Relaxed structures: Sr2Cu3O4Cl2

In Sr2Cu3O4Cl2, every Sr atom was replaced by Ca or Ba. Each began in the structure of Sr2Cu3O4Cl2, and the atoms and the lattice relaxed within its symmetry.

Sr2Cu3O4Cl2 (I4/mmm), spin-polarized, relaxed in LDA:
{"group": "I4/mmm", "cell": {"a": 5.348, "c": 12.338}, "sites": [["Cl", "4d", 0, 0.5, 0.25], ["Cu", "2a", 0, 0, 0], ["Cu", "4c", 0, 0.5, 0], ["O", "8h", 0.2488, 0.2488, 0.5], ["Sr", "4e", 0, 0, 0.3591]]}

Ba2Cu3O4Cl2 (I4/mmm), relaxed in LDA:
{"group": "I4/mmm", "cell": {"a": 5.41, "c": 13.608}, "sites": [["Ba", "4e", 0, 0, 0.3595], ["Cl", "4d", 0, 0.5, 0.25], ["Cu", "2a", 0, 0, 0], ["Cu", "4c", 0, 0.5, 0], ["O", "8h", 0.2442, 0.2442, 0]]}
